Relaxed structures: PdCu3

A uniaxial stress strained PdCu3 along [001]. Positive strain is tensile. The atoms and the rest of the lattice relaxed, so that the only stress is the imposed one.

PdCu3 (Pm-3m), -2% uniaxial strain along [001], relaxed in r2SCAN (VASP):
{"group": "P4/mmm", "cell": {"a": 3.708, "c": 3.604}, "sites": [["Cu", "1c", 0.5, 0.5, 0], ["Cu", "2e", 0, 0.5, 0.5], ["Pd", "1a", 0, 0, 0]]}

PdCu3 (Pm-3m), -2% uniaxial strain along [001], relaxed in PBEsol (VASP):
{"group": "P4/mmm", "cell": {"a": 3.687, "c": 3.583}, "sites": [["Cu", "1c", 0.5, 0.5, 0], ["Cu", "2e", 0, 0.5, 0.5], ["Pd", "1a", 0, 0, 0]]}

PdCu3 (Pm-3m), -1% uniaxial strain along [001], relaxed in r2SCAN (VASP):
{"group": "P4/mmm", "cell": {"a": 3.693, "c": 3.64}, "sites": [["Cu", "1c", 0.5, 0.5, 0], ["Cu", "2e", 0, 0.5, 0.5], ["Pd", "1a", 0, 0, 0]]}

PdCu3 (Pm-3m), -1% uniaxial strain along [001], relaxed in PBEsol (VASP):
{"group": "P4/mmm", "cell": {"a": 3.671, "c": 3.619}, "sites": [["Cu", "1c", 0.5, 0.5, 0], ["Cu", "2e", 0, 0.5, 0.5], ["Pd", "1a", 0, 0, 0]]}

PdCu3 (Pm-3m), +1% uniaxial strain along [001], relaxed in r2SCAN (VASP):
{"group": "P4/mmm", "cell": {"a": 3.663, "c": 3.714}, "sites": [["Cu", "1c", 0.5, 0.5, 0], ["Cu", "2e", 0, 0.5, 0.5], ["Pd", "1a", 0, 0, 0]]}

PdCu3 (Pm-3m), +1% uniaxial strain along [001], relaxed in PBEsol (VASP):
{"group": "P4/mmm", "cell": {"a": 3.642, "c": 3.693}, "sites": [["Cu", "1c", 0.5, 0.5, 0], ["Cu", "2e", 0, 0.5, 0.5], ["Pd", "1a", 0, 0, 0]]}

PdCu3 (Pm-3m), +2% uniaxial strain along [001], relaxed in r2SCAN (VASP):
{"group": "P4/mmm", "cell": {"a": 3.649, "c": 3.751}, "sites": [["Cu", "1c", 0.5, 0.5, 0], ["Cu", "2e", 0, 0.5, 0.5], ["Pd", "1a", 0, 0, 0]]}

PdCu3 (Pm-3m), +2% uniaxial strain along [001], relaxed in PBEsol (VASP):
{"group": "P4/mmm", "cell": {"a": 3.628, "c": 3.729}, "sites": [["Cu", "1c", 0.5, 0.5, 0], ["Cu", "2e", 0, 0.5, 0.5], ["Pd", "1a", 0, 0, 0]]}

PdCu3 (Pm-3m), +2% uniaxial strain along [001], other dimensions held, relaxed in r2SCAN (VASP):
{"group": "P4/mmm", "cell": {"a": 3.677, "c": 3.751}, "sites": [["Cu", "1c", 0.5, 0.5, 0], ["Cu", "2e", 0, 0.5, 0.5], ["Pd", "1a", 0, 0, 0]]}

PdCu3 (Pm-3m), +2% uniaxial strain along [001], other dimensions held, relaxed in PBEsol (VASP):
{"group": "P4/mmm", "cell": {"a": 3.656, "c": 3.729}, "sites": [["Cu", "1c", 0.5, 0.5, 0], ["Cu", "2e", 0, 0.5, 0.5], ["Pd", "1a", 0, 0, 0]]}
